Crystal record: NbMo2ReS8 (Imm2)

The starting structure is that of MoS2 (P6_3/mmc), with 1/4 of the Mo replaced by Nb and 1/4 of the Mo replaced by Re in one ordered arrangement.

PBE+D3(BJ): plane-wave DFT (VASP), gave the structure
PET-MAD-S 1.6+D3(BJ): machine-learned potential, relaxed for itself

Computing times, on virtual CPUs of a shared server
Method | k-points | One run
PBE+D3(BJ) (VASP) | 8×8×8 | 3 min on 8 CPUs
PET-MAD-S 1.6+D3(BJ) | n/a | under 1 s on 1 CPU
One run is the wall time to compute the 12-atom cell from scratch, at fixed geometry with those k-points, plus any analysis of its bands, orbitals and charges, which differs between methods.

Spin-orbit coupling is left out of the properties listed below, though the crystal holds Re. The formation energy's elemental references include the S8 molecule.

Band gap (eV): PBE+D3(BJ) gives 0.66
Formation energy (eV/atom): PBE+D3(BJ) gives −1.010, PET-MAD-S 1.6+D3(BJ) gives −1.047
Volume per atom (Å³): PBE+D3(BJ) gives 17.44, PET-MAD-S 1.6+D3(BJ) gives 18.07
Bulk modulus (GPa): PET-MAD-S 1.6+D3(BJ) gives 58

In PBE+D3(BJ) the gap is indirect; the conduction edge is mainly Re d, S p and Mo d.

At 0 K, PET-MAD-S 1.6+D3(BJ) finds no imaginary vibration in a supercell of 24 atoms.

The crystal is orthorhombic (Imm2). Its primitive cell in fractional coordinates:
a, b, c = 3.161, 5.476, 12.497 Å; α, β, γ = 77.34°, 97.27°, 90°
S 0.8145 0.5169 0.6289
S 0.4354 0.2393 0.8709
S 0.6854 0.6473 0.3708
S 0.5646 0.1102 0.1291
S 0.3146 0.0181 0.6292
S 0.9336 0.7266 0.8673
S 0.1855 0.1458 0.3711
S 0.0664 0.5938 0.1327
Nb 0.5 0.8342 0
Mo 0.2498 0.4155 0.4997
Mo 0.7502 0.9151 0.5003
Re 0 0.3373 0